Relaxed structures: B3PAsSb

Films of B3PAsSb with (11-20) faces were cut to different thicknesses. Each has the bulk's composition, and bare surfaces. Indices refer to the conventional cell of the ordered crystal (P3m1). The in-plane lattice was held at the bulk's, and all atoms relaxed.

The (11-20) surface of B3PAsSb (P3m1), 3.4 Å film, relaxed in LDA (VASP):
12
Lattice="8.3815 0 0 0 5.9128 0 0 0 14.707" pbc="T T F"
Sb 0.819 4.801 6.112
As 6.349 2.744 6.42
P 3.641 0.855 6.687
B 8.207 3.067 7.093
B 2.79 5.141 7.11
B 5.434 1.13 7.192
B 5.434 4.086 7.515
B 8.207 0.111 7.614
B 2.79 2.184 7.597
P 3.641 3.811 8.02
As 6.349 5.701 8.287
Sb 0.819 1.845 8.595

The (11-20) surface of B3PAsSb (P3m1), 5.1 Å film, relaxed in LDA (VASP):
18
Lattice="8.3815 0 0 0 5.9128 0 0 0 16.414" pbc="T T F"
Sb 0.814 4.967 6.163
As 6.169 2.945 6.357
P 3.581 0.866 6.512
B 8.108 3.154 6.793
B 5.394 1.141 6.937
B 2.86 5.109 7.156
Sb 0.812 1.849 8.207
B 3.101 1.864 8.207
P 3.68 3.754 8.207
B 5.615 3.832 8.207
B 8.343 5.694 8.207
As 6.318 5.772 8.207
B 2.86 5.109 9.258
B 5.394 1.141 9.477
B 8.108 3.154 9.621
P 3.581 0.866 9.902
As 6.169 2.945 10.057
Sb 0.814 4.967 10.251

The (11-20) surface of B3PAsSb (P3m1), 6.8 Å film, relaxed in LDA (VASP):
24
Lattice="8.3815 0 0 0 5.9128 0 0 0 18.121" pbc="T T F"
Sb 0.791 4.983 6.03
As 6.146 2.966 6.38
P 3.573 0.924 6.645
B 8.14 3.155 6.713
B 5.417 1.151 6.974
B 2.855 5.073 7.012
B 8.328 5.753 8.062
Sb 0.743 1.896 8.184
B 5.567 3.879 8.215
As 6.308 5.795 8.202
B 2.989 1.961 8.255
P 3.623 3.855 8.254
P 3.623 0.899 9.867
B 5.567 0.923 9.906
As 6.308 2.838 9.919
Sb 0.743 4.853 9.937
B 2.989 4.917 9.866
B 8.328 2.797 10.059
B 2.855 2.116 11.109
B 5.417 4.107 11.147
B 8.14 0.198 11.408
P 3.573 3.88 11.476
As 6.146 0.009 11.741
Sb 0.791 2.027 12.091
